Tetragonal MgSnZn8O10 from first principles

MgSnZn8O10 was derived from MgZn4O5 (I-4; itself made from ZnO by substitution) by replacing 50% of the Mg by Sn in an ordered pattern.

Method
VASP relaxed the cell in PBEsol, with PBE PAW potentials (O, Mg, Zn, Sn_d), a 520 eV cutoff, Gaussian smearing of 0.02 eV. That geometry also served for the hybrid HSE06@PBE (GPAW). A copy was also relaxed with the machine-learned potential SevenNet-l3i5.

Computing times, on virtual CPUs of a shared server
Method | k-points | One run
PBEsol (VASP) | 5×3×3 | not given
mBJ (VASP) | 5×3×3 | not given
HSE06@PBE (GPAW) | 3×2×2 | 5.5 min on 6 CPUs
SevenNet-l3i5 | n/a | 2.2 s on 1 CPU
One run is the wall time to compute the 20-atom cell from scratch, at fixed geometry with those k-points, plus any analysis of its bands, orbitals and charges, which differs between methods.

The HSE06@PBE k-mesh misses a band edge, which was reached by a step of 0.09 eV along the PBEsol bands.

Structure
The crystal is tetragonal (P-4). Its primitive cell in POSCAR format:
MgSnZn8O10
1.0
0 0 4.6557
-7.3038 0 0
0 -7.3038 0
O Sn Mg Zn
10 1 1 8
Direct
0.251 0.6947 0.3993
0.7752 0.2214 0.8898
0.7752 0.7786 0.1102
0.251 0.3053 0.6007
0.2248 0.8898 0.7786
0.749 0.3993 0.3053
0.2569 0.5 0
0.7431 0 0.5
0.749 0.6007 0.6947
0.2248 0.1102 0.2214
0.5 0 0
0 0.5 0.5
0.5023 0.7964 0.5929
0.9977 0.3105 0.1044
0.0023 0.8956 0.3105
0.4977 0.4071 0.7964
0.4977 0.5929 0.2036
0.0023 0.1044 0.6895
0.9977 0.6895 0.8956
0.5023 0.2036 0.4071

Stability
At 0 K, SevenNet-l3i5 finds no imaginary vibration in a supercell of 40 atoms.

Properties
Property | PBEsol | HSE06@PBE | SevenNet-l3i5
Band gap (eV) | 0.70 | 1.45 | n/a
Formation energy (eV/atom) | −1.542 | n/a | −1.477
Volume per atom (Å³) | 12.42 | n/a | 13.01
Bulk modulus (GPa) | n/a | n/a | 116

In PBEsol the gap is indirect; the valence edge is mainly O p and Sn s; the conduction edge is mainly O p, Zn s and O s.